Relaxed structures: NiAl2

Films of NiAl2 with (100) faces were cut to different thicknesses. Each has the bulk's composition, and bare surfaces. Indices refer to the conventional cell of the ordered crystal (Immm). On the tetragonal axes of the simpler crystal in which Al and Ni aren't told apart, (100) is of the type {100}. The in-plane lattice was held at the bulk's, and all atoms relaxed.

The (100) surface of NiAl2 (Immm), 4.7 Å film, relaxed in PBEsol (VASP):
9
Lattice="7.9742 0 0 0 3.1806 0 0 0 16.109" pbc="T T F"
Al 1.333 1.59 6.481
Al 6.641 1.59 6.481
Ni 3.987 1.59 6.714
Ni 0 0 8.055
Al 2.72 0 8.055
Al 5.254 0 8.055
Ni 3.987 1.59 9.395
Al 1.333 1.59 9.628
Al 6.641 1.59 9.628

The (100) surface of NiAl2 (Immm), 6.2 Å film, relaxed in PBEsol (VASP):
12
Lattice="7.9742 0 0 0 3.1806 0 0 0 17.6635" pbc="T T F"
Al 1.316 1.59 6.478
Al 6.658 1.59 6.478
Ni 3.987 1.59 6.76
Al 2.717 0 8.047
Al 5.257 0 8.047
Ni 0 0 8.094
Al 1.27 1.59 9.617
Ni 3.987 1.59 9.569
Al 6.704 1.59 9.617
Ni 0 0 10.904
Al 2.671 0 11.186
Al 5.303 0 11.186

The (100) surface of NiAl2 (Immm), 7.8 Å film, relaxed in PBEsol (VASP):
15
Lattice="7.9742 0 0 0 3.1806 0 0 0 19.218" pbc="T T F"
Al 1.3 1.59 6.479
Al 6.674 1.59 6.479
Ni 3.987 1.59 6.804
Al 2.704 0 8.042
Al 5.27 0 8.042
Ni 0 0 8.152
Al 1.258 1.59 9.609
Ni 3.987 1.59 9.609
Al 6.716 1.59 9.609
Ni 0 0 11.066
Al 2.704 0 11.176
Al 5.27 0 11.176
Ni 3.987 1.59 12.414
Al 1.3 1.59 12.739
Al 6.674 1.59 12.739
